Relaxed structures: AgLiO

In AgLiO, every Li atom was replaced by Na, Au or Hg. Each began in the structure of AgLiO, and the atoms and the lattice relaxed within its symmetry.

AgLiO (P4/mmm), relaxed in PBE (VASP):
{"group": "P4/mmm", "cell": {"a": 2.966, "c": 4.206}, "sites": [["Ag", "1a", 0, 0, 0], ["Li", "1d", 0.5, 0.5, 0.5], ["O", "1b", 0, 0, 0.5]]}

AgLiO (P4/mmm), relaxed in revPBE (GPAW):
{"group": "P4/mmm", "cell": {"a": 3.027, "c": 4.236}, "sites": [["Ag", "1a", 0, 0, 0], ["Li", "1d", 0.5, 0.5, 0.5], ["O", "1b", 0, 0, 0.5]]}

AgLiO (P4/mmm), relaxed in r2SCAN (VASP):
{"group": "P4/mmm", "cell": {"a": 2.922, "c": 4.174}, "sites": [["Ag", "1a", 0, 0, 0], ["Li", "1d", 0.5, 0.5, 0.5], ["O", "1b", 0, 0, 0.5]]}

AgLiO (P4/mmm), relaxed in PBEsol (SIESTA):
{"group": "P4/mmm", "cell": {"a": 2.921, "c": 4.177}, "sites": [["Ag", "1a", 0, 0, 0], ["Li", "1d", 0.5, 0.5, 0.5], ["O", "1b", 0, 0, 0.5]]}

AgNaO (P4/mmm), relaxed in PBE (VASP):
{"group": "P4/mmm", "cell": {"a": 3.439, "c": 4.129}, "sites": [["Ag", "1a", 0, 0, 0], ["Na", "1d", 0.5, 0.5, 0.5], ["O", "1b", 0, 0, 0.5]]}

AgNaO (P4/mmm), relaxed in revPBE (GPAW):
{"group": "P4/mmm", "cell": {"a": 3.511, "c": 4.162}, "sites": [["Ag", "1a", 0, 0, 0], ["Na", "1d", 0.5, 0.5, 0.5], ["O", "1b", 0, 0, 0.5]]}

AgNaO (P4/mmm), relaxed in r2SCAN (VASP):
{"group": "P4/mmm", "cell": {"a": 3.347, "c": 4.102}, "sites": [["Ag", "1a", 0, 0, 0], ["Na", "1d", 0.5, 0.5, 0.5], ["O", "1b", 0, 0, 0.5]]}

AgNaO (P4/mmm), relaxed in PBEsol (SIESTA):
{"group": "P4/mmm", "cell": {"a": 3.36, "c": 4.111}, "sites": [["Ag", "1a", 0, 0, 0], ["Na", "1d", 0.5, 0.5, 0.5], ["O", "1b", 0, 0, 0.5]]}

AgAuO (P4/mmm), unstable to distortion according to a learned potential, relaxed in revPBE (GPAW):
{"group": "P4/mmm", "cell": {"a": 3.389, "c": 4.475}, "sites": [["Ag", "1a", 0, 0, 0], ["Au", "1d", 0.5, 0.5, 0.5], ["O", "1b", 0, 0, 0.5]]}

AgAuO (P4/mmm), unstable to distortion according to a learned potential, relaxed in r2SCAN (VASP):
{"group": "P4/mmm", "cell": {"a": 3.313, "c": 4.384}, "sites": [["Ag", "1a", 0, 0, 0], ["Au", "1d", 0.5, 0.5, 0.5], ["O", "1b", 0, 0, 0.5]]}

AgAuO (P4/mmm), unstable to distortion according to a learned potential, relaxed in PBEsol (SIESTA):
{"group": "P4/mmm", "cell": {"a": 3.276, "c": 4.383}, "sites": [["Ag", "1a", 0, 0, 0], ["Au", "1d", 0.5, 0.5, 0.5], ["O", "1b", 0, 0, 0.5]]}

AgHgO (P4/mmm), unstable to distortion according to a learned potential, relaxed in revPBE (GPAW):
{"group": "P4/mmm", "cell": {"a": 3.671, "c": 4.355}, "sites": [["Ag", "1a", 0, 0, 0], ["Hg", "1d", 0.5, 0.5, 0.5], ["O", "1b", 0, 0, 0.5]]}

AgHgO (P4/mmm), unstable to distortion according to a learned potential, relaxed in r2SCAN (VASP):
{"group": "P4/mmm", "cell": {"a": 3.56, "c": 4.278}, "sites": [["Ag", "1a", 0, 0, 0], ["Hg", "1d", 0.5, 0.5, 0.5], ["O", "1b", 0, 0, 0.5]]}

AgHgO (P4/mmm), unstable to distortion according to a learned potential, relaxed in PBEsol (SIESTA):
{"group": "P4/mmm", "cell": {"a": 3.405, "c": 4.35}, "sites": [["Ag", "1a", 0, 0, 0], ["Hg", "1d", 0.5, 0.5, 0.5], ["O", "1b", 0, 0, 0.5]]}
